Computed properties of Nb2S5 (Pnma)

This crystal was built from V2O5 (Pnma) by replacing V by Nb, then replacing O by S.

How was it computed?
The geometry is from PBEsol (GPAW, 800 eV cutoff) under symmetry constraints. Single-point runs followed with the hybrid HSE06 (VASP). Values from the machine-learned potential MACE-MPA-0 follow a separate relaxation.

Computing times, on virtual CPUs of a shared Intel Xeon server
Method | k-points | One run
PBEsol (GPAW) | 2×5×2 | 8.7 min on 8 CPUs
r2SCAN (VASP) | 2×5×2 | not given
MGGAC (VASP) | 2×5×2 | not given
Hartree-Fock (VASP) | 1×3×1 | not given
HSE06 (VASP) | 1×3×1 | not given
MACE-MPA-0 | n/a | under 1 s on 1 CPU
One run is the wall time to compute the 28-atom cell from scratch, at fixed geometry with those k-points, plus any analysis of its bands, orbitals and charges, which differs between methods.

The formation energy's elemental references include the S8 molecule. Optical values are for the mean permittivity over polarisations, from direct transitions, broadened by 0.1 eV or more, and lack excitons, local fields and phonons. They have a k-mesh of their own (4×8×4), which can leave them a few per cent off. For HSE06 they come from the transitions of PBEsol, all moved by the difference between the direct gaps, which can jump by a few tenths of an eV where that gap changes its k-point or its bands. The onset of absorption is not the band gap. In tests on known crystals, it was typically 23% too low in PBEsol and 8% too low in r2SCAN, but 9% too high with the hybrid HSE06.

What does the calculation predict?
Method | Band gap (eV) | Formation energy (eV/atom) | Volume per atom (Å³) | Onset of strong absorption (10 per μm), in eV
PBEsol | 0.70 | −0.738 | 23.75 | 1.44
HSE06 | 1.48 | n/a | n/a | 2.12
MACE-MPA-0 | n/a | −0.667 | 24.37 | n/a

In PBEsol the gap is nearly direct; the valence edge is mainly S p and Nb d; the conduction edge is mainly Nb d. Hartree-Fock typically makes a semiconductor's gap 5.9 eV too wide. Hartree-Fock in the program VASP disagrees on the band gap, giving 7.45 eV.

What is known of its stability?
At 0 K, MACE-MPA-0 finds it unstable, with imaginary vibration at the zone centre (down to 42i cm⁻¹).

Where are the atoms?
{"space_group": "Pnma (No. 62)", "abc_angstrom": [12.099, 4.587, 11.982], "angles": [90, 90, 90], "sites": [["S", "4c", 0.062, 0.25, 0.5432], ["S", "4c", 0.265, 0.25, 0.2089], ["S", "4c", 0.2318, 0.25, 0.9265], ["S", "4c", 0.0629, 0.75, 0.04], ["S", "4c", 0.0086, 0.25, 0.2626], ["Nb", "4c", 0.0958, 0.25, 0.1035], ["Nb", "4c", 0.3691, 0.25, 0.0479]]}